Relaxed structures from a DFT study of As on O's site in LiNbO3 (R3c)

They can include metastable forms and reference structures, such as a clean host or a free molecule. Learned potentials proposed many of the starting structures, and made any amorphous part.

A periodic cell (AsLi38Nb38O113, charge +2, atomic moments summing to 0.7 μB), relaxed in r2SCAN:
190
Lattice="7.7065 10.3818 4.6279 12.8441 -1.4831 -4.6279 -5.1376 11.8649 -4.6279" pbc="T T T"
O 8.55 8.838 -7.864
O 6.148 10.314 -7.822
O 8.637 11.554 -7.769
Li 10.454 8.821 -6.985
Li 5.107 8.851 -6.926
Nb 7.908 9.996 -6.463
Nb 10.273 5.942 -6.239
Nb 2.562 10.383 -6.248
Nb 10.224 14.796 -6.208
As 6.673 12.127 -5.835
O 9.277 4.584 -5.353
O 4.483 7.483 -5.36
O 9.577 7.497 -5.391
O 6.749 8.996 -5.369
O 11.856 9.013 -5.357
O 4.243 10.186 -5.364
O 9.406 10.227 -5.363
O 11.927 14.622 -5.36
O 9.598 16.377 -5.352
O 11.862 17.906 -5.357
O 12.166 2.967 -5.295
O 6.825 5.739 -5.334
O 11.938 5.74 -5.335
O 1.592 9.024 -5.35
O -0.874 10.21 -5.344
O 1.912 11.935 -5.341
O 12.156 11.911 -5.329
O 4.13 13.511 -5.32
O 9.252 13.492 -5.267
O 6.753 14.841 -5.193
Li 10.256 3.039 -4.689
Li 2.595 7.423 -4.609
Li 7.714 7.373 -4.562
Li 12.849 7.424 -4.612
Li 0.02 11.845 -4.617
Li 10.229 11.882 -4.61
Li 12.78 16.257 -4.623
Li 7.728 16.418 -4.581
Li 4.754 11.796 -4.385
Nb 10.235 -0.251 -4.059
Nb 15.381 17.627 -4.04
Nb 7.737 4.426 -3.897
Nb 12.852 4.469 -3.923
Nb 0.038 8.91 -3.912
Nb 5.145 8.9 -3.921
Nb 10.284 8.904 -3.909
Nb -2.492 13.3 -3.939
Nb 12.835 13.335 -3.902
Nb 2.517 13.375 -3.918
Nb 10.267 17.791 -3.909
Nb 7.7 13.488 -3.8
Li 12.985 1.431 -3.484
O 13.86 3.089 -3.066
O 8.603 8.719 -3.053
O 5.792 10.501 -3.09
O 8.64 12.015 -3.054
O 0.989 16.425 -3.055
O 16.415 16.382 -3.07
O 10.961 19.349 -3.056
O 8.647 -0.181 -3.026
O 5.838 1.551 -3.037
O 3.557 3.085 -3.036
O 8.768 3.057 -3.049
O 11.172 4.174 -3.036
O 6.047 4.268 -3.032
O 3.271 5.986 -3.029
O 8.405 5.981 -3.03
O 13.517 5.985 -3.027
O 1.016 7.539 -3.038
O 11.27 7.532 -3.049
O 6.146 7.554 -3.047
O -1.645 8.685 -3.043
O 3.482 8.719 -3.035
O 13.738 8.717 -3.038
O 10.944 10.449 -3.039
O 16.109 10.434 -3.011
O 0.71 10.45 -3.028
O -1.536 11.941 -3.044
O 3.507 12.029 -2.995
O 13.849 12.002 -3.017
O 0.862 13.201 -3.028
O 11.157 13.177 -3.028
O 16.322 13.167 -3.008
O -1.916 14.861 -3.016
O 3.261 14.913 -3.035
O 13.525 14.893 -3.042
O 8.461 15.017 -3.008
O 6.13 16.485 -2.995
O 11.283 16.45 -3.033
O 3.461 17.63 -3.035
O 13.776 17.614 -3.038
O 8.602 17.667 -3.024
O 6.026 13.231 -2.949
O 11.236 1.184 -2.648
Li 7.762 1.481 -2.309
Li 15.397 5.916 -2.285
Li 0.02 5.956 -2.306
Li 5.159 5.95 -2.31
Li 10.286 5.953 -2.297
Li 2.584 10.388 -2.281
Li 7.693 10.394 -2.332
Li 12.851 10.394 -2.302
Li 15.407 14.802 -2.271
Li -0.043 14.853 -2.269
Li 5.145 14.867 -2.273
Li 10.312 14.859 -2.275
Li 7.718 19.304 -2.297
Nb 0.017 2.977 -1.678
Nb 5.147 2.969 -1.633
Nb 2.572 7.422 -1.596
Nb 7.715 7.422 -1.595
Nb 12.839 7.429 -1.598
Nb 0.018 11.869 -1.576
Nb 5.136 11.886 -1.568
Nb 10.27 11.879 -1.602
Nb 15.452 11.855 -1.569
Nb 2.589 16.249 -1.638
Nb 12.869 16.307 -1.594
Nb 7.721 16.354 -1.561
Nb 5.16 20.734 -1.608
Nb 10.275 3.056 -1.523
O 1.923 0.059 -0.784
O 17.267 8.913 -0.78
O 1.839 17.828 -0.771
O 4.164 19.343 -0.793
O 1.693 20.552 -0.781
O 4.153 1.599 -0.745
O 1.617 2.79 -0.656
O 6.801 2.813 -0.716
O 4.442 4.506 -0.728
O 9.539 4.561 -0.704
O 1.562 6.054 -0.731
O 6.711 6.06 -0.741
O 11.824 6.067 -0.736
O 4.247 7.232 -0.728
O 14.514 7.224 -0.731
O 9.381 7.268 -0.714
O 1.888 8.958 -0.721
O 7.015 8.972 -0.737
O 12.168 8.973 -0.733
O 4.143 10.505 -0.721
O 9.274 10.513 -0.742
O 14.432 10.501 -0.721
O 19.572 10.547 -0.68
O 1.685 11.695 -0.7
O 6.808 11.698 -0.713
O 11.941 11.698 -0.721
O 4.438 13.416 -0.697
O 9.584 13.423 -0.729
O 14.753 13.398 -0.706
O 1.577 14.95 -0.718
O 6.724 14.978 -0.713
O 11.856 14.958 -0.72
O 4.242 16.137 -0.716
O 9.398 16.172 -0.691
O 7.029 17.895 -0.714
O 17.124 11.692 -0.648
Li 2.553 4.452 0.024
Li 7.682 4.493 0.019
Li 5.134 8.896 -0.031
Li 10.285 8.924 0.003
Li 15.349 8.857 -0.009
Li 7.708 13.356 -0.015
Li 12.859 13.352 -0.004
Li 5.181 17.799 0.007
Li 2.567 13.351 0.056
Nb 5.101 5.881 0.687
Nb 10.281 5.965 0.738
Nb 2.576 10.379 0.725
Nb 7.713 10.365 0.701
Nb 12.844 10.396 0.706
Nb 5.138 14.841 0.723
Nb 10.295 14.846 0.71
O 3.467 5.749 1.599
O 5.835 7.465 1.553
O 11 7.505 1.569
O 3.561 8.996 1.572
O 8.714 9.018 1.569
O 13.854 9.034 1.584
O 6.04 10.206 1.591
O 11.181 10.201 1.575
O 8.403 11.919 1.585
O 6.128 13.455 1.574
O 8.601 14.671 1.591
O 5.842 16.363 1.609
Li 7.739 7.41 2.252
Li 10.287 11.827 2.304
Li 5.155 11.851 2.251
Nb 5.179 8.775 2.938
Li 7.756 10.358 4.496

A periodic cell (AsLi16Nb16O47, charge +3), relaxed in r2SCAN:
80
Lattice="-5.1376 -8.8986 0 -10.2753 0 0 -5.1376 -2.9662 -9.2559" pbc="T T T"
Li -10.337 -2.993 -9.251
Nb -12.896 -10.603 -8.637
Nb -17.89 -10.324 -8.58
Nb -15.404 -6.071 -8.619
Nb -10.263 -5.879 -8.565
Li -10.119 -8.736 -8.356
O -14.534 -4.45 -7.87
O -14.34 -7.346 -7.7
O -9.205 -7.231 -7.688
O -11.92 -6.233 -7.657
O -6.702 -3.003 -7.737
O -14.498 -10.551 -7.633
O -17.286 -8.817 -7.649
O -6.71 -6.034 -7.611
O -9.642 -4.354 -7.649
O -11.873 -2.811 -7.647
O -9.444 -10.378 -7.496
O -11.861 -9.178 -7.302
Li -12.68 -4.503 -7.047
Li -15.363 -8.886 -6.908
Li -7.811 -4.501 -6.916
Nb -5.065 -3.487 -6.408
As -10.683 -9.957 -6.193
Nb -7.713 -7.375 -6.208
Nb -12.853 -7.346 -6.152
Nb -10.3 -2.924 -6.207
O -16.278 -7.57 -5.352
O -13.623 -5.811 -5.361
O -8.426 -5.832 -5.355
O -11.346 -4.289 -5.365
O -16.116 -10.296 -5.33
O -13.819 -8.769 -5.339
O -6.171 -4.466 -5.295
O -13.857 -3.096 -5.333
O -8.621 -3.137 -5.325
O -8.585 -8.683 -5.197
O -11.258 -7.417 -5.163
Li -10.282 -5.808 -4.654
Li -2.604 -1.506 -4.653
Li -5.17 -5.997 -4.567
Li -7.947 -1.488 -4.449
Nb -15.459 -8.858 -3.936
Nb -12.86 -4.46 -3.912
Nb -7.751 -4.425 -3.897
Nb -10.217 -8.745 -3.834
O -11.93 -9.106 -3.077
O -12.178 -2.877 -3.073
O -7.033 -2.881 -3.074
O -4.186 -1.332 -3.075
O -6.811 -9.045 -2.985
O -14.725 -7.326 -3.041
O -11.897 -5.768 -2.979
O -6.772 -5.807 -3.001
O -9.427 -4.6 -2.997
O -4.281 -4.599 -3.02
O -9.294 -1.31 -3.035
O -9.512 -7.248 -2.942
Li -12.843 -7.431 -2.385
Li -10.267 -2.901 -2.362
Li -5.156 -2.907 -2.377
Li -7.653 -7.409 -2.314
Nb -5.174 -5.915 -1.704
Nb -2.552 -1.553 -1.67
Nb -10.209 -5.891 -1.572
Nb -7.738 -1.455 -1.603
O -8.713 -2.873 -0.814
O -3.596 -2.842 -0.752
O -11.196 -1.698 -0.753
O -8.441 -8.87 -0.717
O -13.53 -8.814 -0.698
O -11.29 -7.259 -0.694
O -6.166 -7.252 -0.681
O -11.024 -4.389 -0.707
O -6.064 -1.679 -0.704
O -13.863 -6.113 -0.601
O -8.613 -6.07 -0.577
O -5.809 -4.468 -0.62
Li -15.429 -8.939 -0.186
Li -7.69 -4.364 -0.033
Li -2.633 -4.433 -0.015

A periodic cell (AsLi16Nb16O47, charge +3), relaxed in HSE06:
80
Lattice="-5.1376 -8.8986 0 -10.2753 0 0 -5.1376 -2.9662 -9.2559" pbc="T T T"
Li -7.759 -7.405 -9.239
Li -10.349 -3.027 -9.237
Nb -13.043 -10.392 -8.821
Nb -17.931 -10.356 -8.552
Nb -15.408 -6.024 -8.564
Nb -10.247 -5.921 -8.554
O -14.47 -10.582 -7.659
O -9.297 -10.643 -7.681
O -14.363 -7.276 -7.672
O -9.197 -7.215 -7.693
O -11.882 -6.267 -7.66
O -14.645 -4.448 -7.748
O -9.671 -4.412 -7.655
O -11.818 -2.801 -7.671
O -17.331 -8.855 -7.626
O -6.715 -6.129 -7.608
O -6.781 -2.772 -7.551
O -12.037 -9.099 -7.429
Li -10.055 -8.854 -7.174
Li -12.629 -4.549 -7.058
Li -7.749 -4.469 -6.955
Li -15.404 -8.895 -6.894
Nb -4.837 -3.198 -6.379
As -11.938 -10.444 -6.184
Nb -12.861 -7.364 -6.175
Nb -7.718 -7.405 -6.217
Nb -10.324 -2.948 -6.21
O -8.808 -8.722 -5.373
O -11.302 -4.298 -5.354
O -16.039 -10.328 -5.317
O -13.931 -8.619 -5.308
O -11.251 -7.692 -5.257
O -16.395 -7.612 -5.292
O -8.31 -5.879 -5.337
O -13.474 -5.832 -5.339
O -6.065 -4.124 -5.322
O -8.724 -3.257 -5.301
O -13.666 -3.09 -5.26
Li -10.248 -5.855 -4.712
Li -7.713 -10.289 -4.65
Li -5.138 -5.911 -4.565
Li -8.141 -1.556 -4.314
Nb -15.459 -8.828 -3.881
Nb -12.82 -4.421 -3.892
Nb -7.697 -4.429 -3.908
Nb -10.201 -8.773 -3.816
O -11.874 -9.14 -3.057
O -7.124 -2.874 -3.051
O -4.152 -1.314 -3.077
O -6.832 -9.087 -3.021
O -14.793 -7.334 -3.001
O -11.802 -5.766 -3.006
O -6.662 -5.717 -3.043
O -9.321 -4.673 -2.998
O -4.151 -4.652 -3.016
O -12.152 -2.921 -2.968
O -9.338 -1.24 -2.961
O -9.543 -7.337 -2.93
Li -7.603 -7.359 -2.489
Li -12.871 -7.448 -2.362
Li -5.153 -2.945 -2.37
Li -10.193 -2.926 -2.345
Nb -10.346 -5.868 -1.631
Nb -5.125 -5.912 -1.569
Nb -7.694 -1.456 -1.582
Nb -2.519 -1.548 -1.637
O -13.429 -8.805 -0.748
O -8.39 -8.847 -0.708
O -11.226 -7.215 -0.705
O -6.162 -7.232 -0.713
O -13.775 -6.126 -0.676
O -10.943 -4.37 -0.701
O -5.772 -4.395 -0.721
O -8.734 -2.771 -0.742
O -3.579 -2.772 -0.732
O -11.245 -1.655 -0.659
O -6.085 -1.709 -0.682
O -8.626 -6.035 -0.647
Li -15.357 -8.86 -0.14
Li -7.67 -4.297 -0.087

A periodic cell (AsLi16Nb16O47, charge +2, net moment 1 μB), relaxed in HSE06:
80
Lattice="-5.1376 -8.8986 0 -10.2753 0 0 -5.1376 -2.9662 -9.2559" pbc="T T T"
Nb -12.854 -10.64 -8.635
Nb -15.399 -6.115 -8.589
Nb -17.906 -10.405 -8.537
Nb -10.232 -5.93 -8.54
Li -10.102 -8.943 -8.066
O -14.583 -4.519 -7.814
O -6.68 -3.005 -7.818
O -9.285 -10.716 -7.732
O -14.328 -7.324 -7.67
O -9.19 -7.253 -7.698
O -11.763 -2.831 -7.667
O -14.407 -10.621 -7.611
O -17.335 -8.898 -7.599
O -11.87 -6.293 -7.639
O -6.689 -6.165 -7.63
O -9.639 -4.445 -7.626
O -11.875 -9.209 -7.236
Li -12.621 -4.538 -7.045
Li -15.35 -8.917 -6.908
Li -7.713 -4.532 -6.917
Nb -4.926 -3.361 -6.437
Nb -7.742 -7.452 -6.195
Nb -10.28 -2.953 -6.198
Nb -12.818 -7.345 -6.12
As -11.285 -10.124 -5.817
O -6.087 -4.31 -5.365
O -16.031 -10.347 -5.311
O -13.854 -8.686 -5.299
O -8.731 -8.682 -5.252
O -16.359 -7.642 -5.306
O -8.307 -5.876 -5.347
O -13.537 -5.835 -5.329
O -11.298 -4.279 -5.338
O -8.646 -3.21 -5.32
O -13.763 -3.142 -5.327
O -11.263 -7.425 -5.137
Li -7.77 -10.36 -4.659
Li -5.171 -5.962 -4.598
Li -10.215 -5.831 -4.62
Li -8.102 -1.557 -4.4
Nb -15.447 -8.848 -3.897
Nb -12.814 -4.465 -3.88
Nb -7.697 -4.435 -3.917
Nb -10.267 -8.756 -3.761
O -7.062 -2.866 -3.093
O -4.188 -1.294 -3.059
O -6.791 -9.084 -2.991
O -14.774 -7.351 -3
O -9.525 -7.237 -2.954
O -11.839 -5.715 -2.966
O -6.682 -5.736 -3.02
O -9.305 -4.634 -2.997
O -4.188 -4.644 -2.998
O -12.2 -2.893 -3.031
O -9.304 -1.271 -2.991
O -11.88 -9.053 -2.92
Li -7.623 -7.384 -2.363
Li -5.136 -2.929 -2.367
Li -12.838 -7.411 -2.282
Li -10.231 -2.945 -2.349
Nb -5.118 -5.907 -1.631
Nb -2.519 -1.558 -1.643
Nb -7.701 -1.496 -1.581
Nb -10.175 -5.947 -1.549
O -8.703 -2.841 -0.774
O -13.43 -8.861 -0.727
O -8.382 -8.869 -0.729
O -11.236 -7.229 -0.7
O -6.136 -7.196 -0.658
O -5.761 -4.456 -0.654
O -10.917 -4.405 -0.709
O -3.58 -2.794 -0.732
O -11.224 -1.725 -0.728
O -6.079 -1.749 -0.667
O -13.82 -6.147 -0.624
O -8.601 -6.103 -0.583
Li -15.354 -8.922 -0.135
Li -7.671 -4.367 -0.056
Li -2.583 -4.46 -0.004
Li -5.18 -0.055 -0.004

A periodic cell (AsLi16Nb16O47, charge +1), relaxed in HSE06:
80
Lattice="-5.1376 -8.8986 0 -10.2753 0 0 -5.1376 -2.9662 -9.2559" pbc="T T T"
Nb -12.834 -10.562 -8.594
Nb -17.942 -10.374 -8.554
Nb -15.401 -6.066 -8.61
Nb -10.253 -5.94 -8.565
O -6.689 -2.994 -7.867
O -14.651 -4.471 -7.808
O -9.289 -10.667 -7.707
O -14.346 -7.301 -7.702
O -9.199 -7.231 -7.703
O -11.894 -6.281 -7.677
O -6.715 -6.145 -7.661
O -9.671 -4.436 -7.667
O -11.807 -2.822 -7.69
O -14.423 -10.631 -7.631
O -17.323 -8.876 -7.629
O -11.944 -9.192 -7.245
Li -9.977 -8.903 -7.142
Li -12.695 -4.535 -7.041
Li -15.36 -8.92 -6.932
Li -7.739 -4.484 -6.942
Nb -4.954 -3.279 -6.404
Nb -12.839 -7.354 -6.152
Nb -7.7 -7.395 -6.219
Nb -10.336 -2.971 -6.235
As -11.545 -10.223 -5.692
O -8.73 -8.668 -5.354
O -11.335 -4.297 -5.366
O -6.09 -4.306 -5.352
O -16.027 -10.348 -5.325
O -13.933 -8.635 -5.319
O -16.357 -7.599 -5.305
O -8.315 -5.872 -5.347
O -13.531 -5.837 -5.35
O -8.732 -3.301 -5.34
O -13.757 -3.137 -5.324
O -11.259 -7.441 -5.206
Li -7.768 -10.346 -4.674
Li -5.142 -5.919 -4.573
Li -10.237 -5.846 -4.618
Li -8.311 -1.653 -4.486
Nb -15.464 -8.814 -3.893
Nb -12.828 -4.45 -3.89
Nb -7.7 -4.445 -3.91
Nb -10.285 -8.798 -3.835
O -7.095 -2.857 -3.104
O -4.186 -1.305 -3.093
O -6.827 -9.07 -3.029
O -14.786 -7.337 -2.996
O -9.561 -7.233 -3.019
O -11.84 -5.714 -2.983
O -6.69 -5.734 -3.015
O -4.2 -4.652 -3.018
O -9.312 -4.618 -2.995
O -12.209 -2.895 -3.039
O -9.329 -1.247 -2.994
O -11.86 -9.014 -2.893
Li -5.151 -2.949 -2.379
Li -12.839 -7.374 -2.292
Li -7.659 -7.375 -2.336
Li -10.266 -2.94 -2.337
Nb -10.186 -5.962 -1.589
Nb -5.122 -5.907 -1.583
Nb -7.703 -1.453 -1.602
Nb -2.557 -1.511 -1.643
O -8.714 -2.8 -0.776
O -3.593 -2.787 -0.75
O -11.241 -1.72 -0.756
O -8.375 -8.852 -0.74
O -13.465 -8.839 -0.731
O -11.233 -7.228 -0.708
O -6.145 -7.213 -0.702
O -13.77 -6.128 -0.685
O -10.9 -4.402 -0.726
O -5.787 -4.403 -0.721
O -6.094 -1.721 -0.691
O -8.599 -6.108 -0.618
Li -15.391 -8.923 -0.109
Li -7.694 -4.351 -0.087
Li -12.848 -4.445 -0.024
Li -5.168 -0.033 -0.016

A periodic cell (AsLi16Nb16O47, net moment 1 μB), relaxed in HSE06:
80
Lattice="-5.1376 -8.8986 0 -10.2753 0 0 -5.1376 -2.9662 -9.2559" pbc="T T T"
Li -12.826 -7.429 -9.221
Nb -15.431 -6.049 -8.595
Nb -12.849 -10.452 -8.539
Nb -17.932 -10.391 -8.55
Nb -10.269 -5.914 -8.544
Li -10.223 -8.95 -7.786
O -14.669 -4.456 -7.822
O -6.701 -2.905 -7.805
O -9.299 -10.673 -7.747
O -12.193 -8.875 -7.693
O -14.406 -7.267 -7.676
O -9.254 -7.259 -7.673
O -6.751 -6.14 -7.668
O -9.64 -4.419 -7.656
O -11.815 -2.834 -7.673
O -14.475 -10.61 -7.633
O -17.347 -8.876 -7.618
O -11.89 -6.191 -7.647
Li -12.746 -4.541 -6.979
Li -7.722 -4.474 -6.951
Li -15.385 -8.88 -6.915
Nb -4.974 -3.275 -6.378
Nb -12.792 -7.422 -6.168
Nb -7.757 -7.434 -6.207
Nb -10.319 -2.965 -6.23
As -11.298 -10.226 -5.514
O -13.497 -5.878 -5.369
O -8.337 -5.87 -5.359
O -6.102 -4.357 -5.368
O -13.716 -3.194 -5.365
O -8.689 -3.246 -5.352
O -16.043 -10.356 -5.312
O -13.942 -8.658 -5.33
O -16.367 -7.612 -5.317
O -11.289 -4.298 -5.343
O -8.654 -8.667 -5.209
O -11.247 -7.464 -5.198
Li -15.395 -5.959 -4.648
Li -10.232 -5.876 -4.619
Li -8.244 -1.566 -4.551
Li -2.623 -1.493 -4.63
Nb -15.476 -8.82 -3.902
Nb -12.828 -4.458 -3.905
Nb -7.711 -4.447 -3.919
Nb -10.232 -8.825 -3.744
O -7.087 -2.883 -3.08
O -6.806 -9.079 -3.005
O -14.774 -7.34 -3.018
O -9.549 -7.192 -3.027
O -11.856 -5.743 -2.993
O -6.71 -5.737 -3.013
O -9.334 -4.592 -3.022
O -4.208 -4.648 -3.037
O -12.224 -2.912 -3.04
O -4.143 -1.328 -2.995
O -9.295 -1.249 -3.016
O -11.837 -9.012 -2.845
Li -5.145 -2.951 -2.361
Li -12.845 -7.404 -2.287
Li -7.681 -7.37 -2.291
Li -10.283 -2.923 -2.34
Nb -10.224 -5.934 -1.608
Nb -5.13 -5.91 -1.619
Nb -7.715 -1.488 -1.592
Nb -2.561 -1.49 -1.583
O -8.694 -2.828 -0.761
O -11.202 -1.697 -0.758
O -13.46 -8.857 -0.731
O -8.371 -8.841 -0.742
O -11.253 -7.217 -0.707
O -6.126 -7.211 -0.713
O -13.8 -6.131 -0.664
O -8.635 -6.127 -0.686
O -10.926 -4.379 -0.743
O -5.763 -4.423 -0.686
O -3.563 -2.796 -0.701
O -6.075 -1.733 -0.694
Li -15.39 -8.913 -0.075
Li -2.582 -4.441 0.001
Li -5.145 -0.019 -0.012

A periodic cell (AsLi16Nb16O47, charge -1), relaxed in HSE06:
80
Lattice="-5.1376 -8.8986 0 -10.2753 0 0 -5.1376 -2.9662 -9.2559" pbc="T T T"
Li -12.826 -7.458 -9.242
Li -7.699 -7.403 -9.229
Nb -12.89 -10.479 -8.629
Nb -17.899 -10.396 -8.565
Nb -15.403 -6.031 -8.52
Nb -10.273 -5.932 -8.523
O -12.24 -8.806 -7.884
O -9.275 -10.702 -7.798
O -6.705 -2.873 -7.815
O -14.475 -10.595 -7.656
Li -10.214 -9.02 -7.705
O -9.264 -7.291 -7.667
O -6.768 -6.162 -7.655
O -14.728 -4.452 -7.711
O -9.626 -4.425 -7.653
O -11.806 -2.841 -7.676
O -17.344 -8.886 -7.606
O -14.402 -7.257 -7.614
O -11.871 -6.207 -7.609
Li -15.381 -8.867 -6.885
Li -12.833 -4.604 -6.934
Li -7.698 -4.483 -6.948
Nb -5.076 -3.096 -6.336
Nb -12.614 -7.659 -6.201
Nb -7.762 -7.445 -6.188
Nb -10.308 -2.959 -6.227
As -11.319 -10.008 -5.623
O -8.349 -5.877 -5.353
O -6.149 -4.344 -5.368
O -16.04 -10.341 -5.33
O -13.951 -8.657 -5.306
O -16.374 -7.61 -5.304
O -13.424 -5.914 -5.315
O -11.29 -4.253 -5.328
O -13.787 -3.164 -5.347
O -8.686 -3.227 -5.348
O -8.639 -8.683 -5.183
O -11.171 -7.304 -5.145
Li -15.363 -5.966 -4.776
Li -10.199 -5.795 -4.584
Li -2.589 -1.529 -4.601
Li -8.149 -1.619 -4.472
Nb -12.896 -4.566 -3.989
Nb -15.443 -8.828 -3.902
Nb -7.669 -4.457 -3.936
Nb -10.236 -8.817 -3.714
O -6.788 -9.09 -3.017
O -14.76 -7.35 -3.007
O -9.547 -7.201 -3.008
O -6.72 -5.751 -3.004
O -11.865 -5.713 -2.961
O -9.337 -4.599 -3.042
O -4.241 -4.65 -3.042
O -12.262 -2.906 -3.048
O -7.098 -2.901 -3.049
O -9.294 -1.278 -3.001
O -4.172 -1.323 -2.969
O -11.86 -9.015 -2.845
Li -10.308 -2.953 -2.366
Li -12.837 -7.403 -2.281
Li -7.688 -7.404 -2.308
Li -5.147 -2.962 -2.333
Nb -10.239 -5.896 -1.622
Nb -5.117 -5.91 -1.617
Nb -2.515 -1.576 -1.635
Nb -7.718 -1.504 -1.576
O -8.344 -8.847 -0.771
O -13.462 -8.869 -0.731
O -11.252 -7.222 -0.717
O -6.106 -7.223 -0.736
O -13.779 -6.126 -0.683
O -8.636 -6.133 -0.74
O -10.906 -4.378 -0.71
O -5.75 -4.405 -0.708
O -8.683 -2.823 -0.7
O -3.553 -2.798 -0.683
O -11.188 -1.709 -0.74
O -6.073 -1.736 -0.677
Li -15.388 -8.913 -0.049
Li -5.127 -0.045 -0.049

A periodic cell (AsLi16Nb16O47, charge +3), relaxed in DD-RSH-CAM:
80
Lattice="-5.1376 -8.8986 0 -10.2753 0 0 -5.1376 -2.9662 -9.2559" pbc="T T T"
Li -7.764 -7.408 -9.244
Li -10.354 -3.032 -9.242
Nb -13.045 -10.396 -8.826
Nb -17.932 -10.359 -8.551
Nb -15.406 -6.026 -8.563
Nb -10.249 -5.925 -8.554
O -9.285 -10.661 -7.681
O -14.458 -10.597 -7.664
O -14.354 -7.255 -7.67
O -9.193 -7.201 -7.692
O -11.87 -6.279 -7.656
O -14.67 -4.452 -7.743
O -9.693 -4.419 -7.654
O -11.809 -2.783 -7.669
O -17.357 -8.862 -7.622
O -6.701 -6.15 -7.609
O -6.788 -2.76 -7.547
O -12.051 -9.112 -7.42
Li -10.051 -8.855 -7.185
Li -12.621 -4.551 -7.067
Li -7.751 -4.474 -6.963
Li -15.404 -8.895 -6.901
Nb -4.839 -3.203 -6.375
As -11.94 -10.445 -6.196
Nb -12.859 -7.363 -6.17
Nb -7.719 -7.404 -6.217
Nb -10.319 -2.949 -6.21
O -8.815 -8.697 -5.365
O -11.308 -4.276 -5.352
O -16.016 -10.335 -5.318
O -13.941 -8.595 -5.31
O -16.411 -7.635 -5.288
O -8.29 -5.881 -5.338
O -13.449 -5.838 -5.331
O -6.068 -4.108 -5.323
O -8.735 -3.277 -5.301
O -13.679 -3.106 -5.254
O -11.264 -7.705 -5.25
Li -7.715 -10.289 -4.657
Li -10.243 -5.84 -4.72
Li -5.138 -5.918 -4.563
Li -8.142 -1.564 -4.317
Nb -15.457 -8.831 -3.884
Nb -12.82 -4.418 -3.89
Nb -7.698 -4.427 -3.909
Nb -10.203 -8.763 -3.808
O -4.144 -1.288 -3.074
O -11.856 -9.146 -3.042
O -6.815 -9.103 -3.019
O -14.817 -7.34 -2.998
O -11.791 -5.742 -3.001
O -6.655 -5.699 -3.044
O -9.304 -4.684 -2.994
O -4.137 -4.669 -3.013
O -12.173 -2.922 -2.964
O -7.144 -2.878 -3.049
O -9.323 -1.225 -2.969
O -9.558 -7.334 -2.924
Li -7.599 -7.36 -2.509
Li -12.877 -7.446 -2.363
Li -10.189 -2.92 -2.352
Li -5.15 -2.94 -2.376
Nb -10.346 -5.865 -1.629
Nb -5.127 -5.912 -1.57
Nb -7.693 -1.457 -1.582
Nb -2.519 -1.549 -1.635
O -13.41 -8.812 -0.745
O -8.37 -8.847 -0.707
O -11.235 -7.19 -0.702
O -6.171 -7.213 -0.713
O -13.793 -6.143 -0.673
O -10.92 -4.371 -0.697
O -5.753 -4.399 -0.718
O -8.739 -2.751 -0.739
O -3.586 -2.752 -0.729
O -11.256 -1.669 -0.663
O -6.099 -1.725 -0.677
O -8.638 -6.051 -0.642
Li -15.355 -8.86 -0.154
Li -7.669 -4.29 -0.099

A periodic cell (AsLi16Nb16O47, charge +2, net moment 1 μB), relaxed in DD-RSH-CAM:
80
Lattice="-5.1376 -8.8986 0 -10.2753 0 0 -5.1376 -2.9662 -9.2559" pbc="T T T"
Nb -12.849 -10.643 -8.64
Nb -15.393 -6.115 -8.585
Nb -17.907 -10.409 -8.536
Nb -10.234 -5.933 -8.539
Li -10.093 -8.943 -8.064
O -14.607 -4.518 -7.806
O -6.678 -2.993 -7.822
O -9.274 -10.73 -7.737
O -14.321 -7.306 -7.67
O -9.183 -7.238 -7.701
O -11.756 -2.812 -7.668
O -14.388 -10.641 -7.611
O -17.36 -8.906 -7.597
O -11.858 -6.3 -7.634
O -6.674 -6.184 -7.63
O -9.66 -4.452 -7.626
O -11.875 -9.21 -7.234
Li -12.615 -4.534 -7.056
Li -15.343 -8.918 -6.911
Li -7.713 -4.538 -6.923
Nb -4.932 -3.358 -6.433
Nb -7.738 -7.455 -6.193
Nb -10.281 -2.956 -6.202
Nb -12.816 -7.336 -6.113
As -11.29 -10.113 -5.814
O -6.091 -4.298 -5.366
O -16.001 -10.352 -5.313
O -13.86 -8.661 -5.299
O -16.371 -7.66 -5.303
O -8.286 -5.882 -5.347
O -13.523 -5.834 -5.323
O -11.305 -4.258 -5.336
O -13.779 -3.156 -5.328
O -8.662 -3.232 -5.317
O -8.731 -8.659 -5.244
O -11.276 -7.428 -5.13
Li -7.776 -10.362 -4.665
Li -5.176 -5.964 -4.598
Li -10.218 -5.828 -4.628
Li -8.118 -1.572 -4.407
Nb -15.448 -8.849 -3.896
Nb -12.817 -4.463 -3.882
Nb -7.696 -4.437 -3.915
Nb -10.269 -8.757 -3.766
O -7.084 -2.872 -3.091
O -4.182 -1.271 -3.056
O -6.776 -9.1 -2.99
O -14.798 -7.357 -2.997
O -11.832 -5.693 -2.966
O -6.675 -5.719 -3.018
O -4.174 -4.66 -2.989
O -9.29 -4.649 -2.996
O -12.225 -2.893 -3.028
O -9.29 -1.254 -2.996
O -11.861 -9.061 -2.91
O -9.547 -7.243 -2.949
Li -7.624 -7.386 -2.38
Li -10.224 -2.942 -2.353
Li -5.135 -2.924 -2.375
Li -12.838 -7.415 -2.286
Nb -5.122 -5.909 -1.63
Nb -2.518 -1.56 -1.642
Nb -7.699 -1.496 -1.58
Nb -10.174 -5.945 -1.546
O -8.707 -2.821 -0.771
O -13.412 -8.868 -0.725
O -8.362 -8.87 -0.728
O -11.245 -7.209 -0.7
O -6.143 -7.179 -0.656
O -10.894 -4.404 -0.705
O -3.587 -2.774 -0.73
O -6.092 -1.766 -0.667
O -11.235 -1.74 -0.729
O -13.834 -6.162 -0.621
O -8.617 -6.116 -0.584
O -5.742 -4.462 -0.649
Li -15.347 -8.924 -0.135
Li -7.67 -4.362 -0.068
Li -2.585 -4.462 -0.006
Li -5.185 -0.06 -0.009
